Computed properties of RbK2OCl (P4/mbm)

The starting structure is a calculated one, made by putting other elements into a structure from the Materials Project or the Crystallography Open Database and relaxing it with the learned potential PET-OMat.

Our DFT code relaxed the cell in PBEsol, with our DFT code's soft PAW datasets, plane waves to 420 eV, Gaussian smearing of 0.02 eV. That geometry also served for the hybrid HSE06 (our DFT code). A copy was also relaxed with the machine-learned potential SevenNet-l3i5.

Computing times, on virtual CPUs of a shared AMD EPYC server
Method | k-points | One run
PBEsol (our DFT code) | 4×4×5 | 25 s on 1 CPU
r2SCAN (our DFT code) | 4×4×5 | 20 s on 1 CPU
v2-sregTM (VASP) | 4×4×5 | not given
DSH (VASP) | 2×2×3 | not given
HSE06 (our DFT code) | 2×2×3 | 36 s on 1 CPU
SevenNet-l3i5 | n/a | under 1 s on 1 CPU
One run is the wall time to compute the 10-atom cell from scratch, at fixed geometry with those k-points, plus any analysis of its bands, orbitals and charges, which differs between methods. One run of DSH (VASP) leaves out the run for its permittivity.

data_RbK2OCl
_symmetry_space_group_name_H-M 'P4/mbm'
_symmetry_Int_Tables_number 127
_cell_length_a 7.053
_cell_length_b 7.053
_cell_length_c 5.503
_cell_angle_alpha 90
_cell_angle_beta 90
_cell_angle_gamma 90
loop_
_atom_site_label
_atom_site_fract_x
_atom_site_fract_y
_atom_site_fract_z
O1 0 0 0.5
Cl1 0 0.5 0
K1 0.3182 0.1818 0.5
Rb1 0 0 0

Rb has 4 Cl at 3.53 and 2 O at 2.75 Å; K has 2 Cl at 3.30 and 2 O at 2.58 Å.

Property | PBEsol | HSE06 | SevenNet-l3i5
Band gap (eV) | 0.95 | 2.20 | n/a
Formation energy (eV/atom) | −1.408 | n/a | −1.395
Volume per atom (Å³) | 27.37 | n/a | 29.54
Bulk modulus (GPa) | 21 | n/a | 17
Harmonic-mean electron mass (m_e) | 0.383 | n/a | n/a

In PBEsol the gap is direct; the valence edge is mainly O p. The hybrid DSH in the program VASP disagrees on the band gap, giving 4.37 eV.

At 0 K, PBEsol finds no imaginary vibration at the zone centre, though SevenNet-l3i5 finds a vibration that is very soft or unstable.